Hexagonal CsRbPdGe2 from first principles

CsRbPdGe2 was derived from CsRbPtC2 (P3m1) by replacing Pt by Pd, then replacing C by Ge.

Method
GPAW relaxed the cell in PBEsol, with GPAW's PBE PAW data sets, plane waves to 500 eV, Gaussian smearing of 0.02 eV. A copy was also relaxed with the hybrid HSE06 (our DFT code), the hybrid HISS+SOC (our DFT code) and the machine-learned potential PET-OMat-S.

Computing times, on virtual CPUs of a shared AMD EPYC server
Method | k-points | One run
PBEsol (GPAW) | 6×6×5 | not given
r2SCAN (our DFT code) | 6×6×5 | 49 s on 1 CPU
OFR2 (VASP) | 6×6×5 | not given
HSE06 (our DFT code) | 3×3×3 | 70 s on 1 CPU
HISS+SOC (our DFT code) | 3×3×3 | 4.4 min on 2 CPUs
PET-OMat-S | n/a | under 1 s on 1 CPU
One run is the wall time to compute the 5-atom cell from scratch, at fixed geometry with those k-points, plus any analysis of its bands, orbitals and charges, which differs between methods. Semilocal runs correct the energies, forces and stresses of HSE06 (our DFT code) and HISS+SOC (our DFT code) for a coarse k-mesh, and a single run's time leaves them out.

An atom moved by 1.1 Å as the cell relaxed, so its bonds may not be those that it was built with. HISS is a doubly range-separated hybrid on PBE, with exact exchange only at middle range. The HSE06 k-mesh is coarse, which can put its gap about 0.05 eV off.

Properties
Band gap (eV): PBEsol gives 0.34, HSE06 gives 0.85, HISS+SOC gives 0.93
Formation energy (eV/atom): PBEsol gives −0.031, HSE06 gives −0.140, PET-OMat-S gives −0.114
Volume per atom (Å³): PBEsol gives 43.31, HSE06 gives 45.72, HISS+SOC gives 45.29, PET-OMat-S gives 45.54
Bulk modulus (GPa): PBEsol gives 18, PET-OMat-S gives 16
Harmonic-mean electron mass (m_e): PBEsol gives 0.327, HSE06 gives 0.364, HISS+SOC gives 0.372
Harmonic-mean hole mass (m_e): PBEsol gives 0.57, HSE06 gives 0.60
Shear modulus (GPa): PBEsol gives 7, PET-OMat-S gives 6

In PBEsol the gap is direct; the valence edge is mainly Pd d and Ge p.

Stability
At 0 K, PBEsol finds no imaginary vibration at the zone centre, though PET-OMat-S finds a vibration that is very soft or unstable.

Structure
The crystal is hexagonal (P-6m2). Its primitive cell in fractional coordinates:
a, b, c = 6.028, 6.028, 6.881 Å; α, β, γ = 90°, 90°, 120°
Ge 0.6667 0.3333 0.1638
Ge 0.6667 0.3333 0.4861
Rb 0.3333 0.6667 0.325
Cs 0 0 0.825
Pd 0.6667 0.3333 0.825

Rb has 6 Ge at 3.65 Å.